Relaxed structures: InGaN2

A uniaxial stress strained InGaN2 along [0001]. Positive strain is tensile. Indices refer to the conventional cell of the ordered crystal (R3m). The atoms and the rest of the lattice relaxed, so that the only stress is the imposed one.

InGaN2 (R3m), relaxed in LDA (CP2K):
{"group": "R3m", "cell": {"a": 3.334, "c": 16.476}, "sites": [["Ga", "3a", 0, 0, 0.5008], ["In", "3a", 0, 0, 0.0007], ["N", "3a", 0, 0, 0.1316], ["N", "3a", 0, 0, 0.6169]]}

InGaN2 (R3m), +1.2% uniaxial strain along [0001], relaxed in PBEsol (VASP):
{"group": "R3m", "cell": {"a": 3.341, "c": 16.745}, "sites": [["Ga", "3a", 0, 0, 0.5013], ["In", "3a", 0, 0, 0.001], ["N", "3a", 0, 0, 0.1312], ["N", "3a", 0, 0, 0.6165]]}

InGaN2 (R3m), +1.2% uniaxial strain along [0001], relaxed in LDA (CP2K):
{"group": "R3m", "cell": {"a": 3.325, "c": 16.674}, "sites": [["Ga", "3a", 0, 0, 0.4988], ["In", "3a", 0, 0, 0.9988], ["N", "3a", 0, 0, 0.3835], ["N", "3a", 0, 0, 0.8688]]}

InGaN2 (R3m), +2.4% uniaxial strain along [0001], relaxed in PBEsol (VASP):
{"group": "R3m", "cell": {"a": 3.332, "c": 16.944}, "sites": [["Ga", "3a", 0, 0, 0.4984], ["In", "3a", 0, 0, 0.9986], ["N", "3a", 0, 0, 0.3839], ["N", "3a", 0, 0, 0.8691]]}

InGaN2 (R3m), +2.4% uniaxial strain along [0001], relaxed in LDA (CP2K):
{"group": "R3m", "cell": {"a": 3.316, "c": 16.871}, "sites": [["Ga", "3a", 0, 0, 0.5015], ["In", "3a", 0, 0, 0.0015], ["N", "3a", 0, 0, 0.1309], ["N", "3a", 0, 0, 0.6161]]}

InGaN2 (R3m), +3.6% uniaxial strain along [0001], relaxed in PBEsol (VASP):
{"group": "R3m", "cell": {"a": 3.324, "c": 17.143}, "sites": [["Ga", "3a", 0, 0, 0.4981], ["In", "3a", 0, 0, 0.9983], ["N", "3a", 0, 0, 0.3843], ["N", "3a", 0, 0, 0.8693]]}

InGaN2 (R3m), +3.6% uniaxial strain along [0001], relaxed in LDA (CP2K):
{"group": "R3m", "cell": {"a": 3.307, "c": 17.069}, "sites": [["Ga", "3a", 0, 0, 0.5018], ["In", "3a", 0, 0, 0.0018], ["N", "3a", 0, 0, 0.1307], ["N", "3a", 0, 0, 0.6157]]}

InGaN2 (R3m), +3.6% uniaxial strain along [0001], other dimensions held, relaxed in PBEsol (VASP):
{"group": "R3m", "cell": {"a": 3.35, "c": 17.143}, "sites": [["Ga", "3a", 0, 0, 0.5018], ["In", "3a", 0, 0, 0.0013], ["N", "3a", 0, 0, 0.1308], ["N", "3a", 0, 0, 0.6161]]}

InGaN2 (R3m), +3.6% uniaxial strain along [0001], other dimensions held, relaxed in LDA (CP2K):
{"group": "R3m", "cell": {"a": 3.334, "c": 17.069}, "sites": [["Ga", "3a", 0, 0, 0.5017], ["In", "3a", 0, 0, 0.0014], ["N", "3a", 0, 0, 0.1308], ["N", "3a", 0, 0, 0.6161]]}
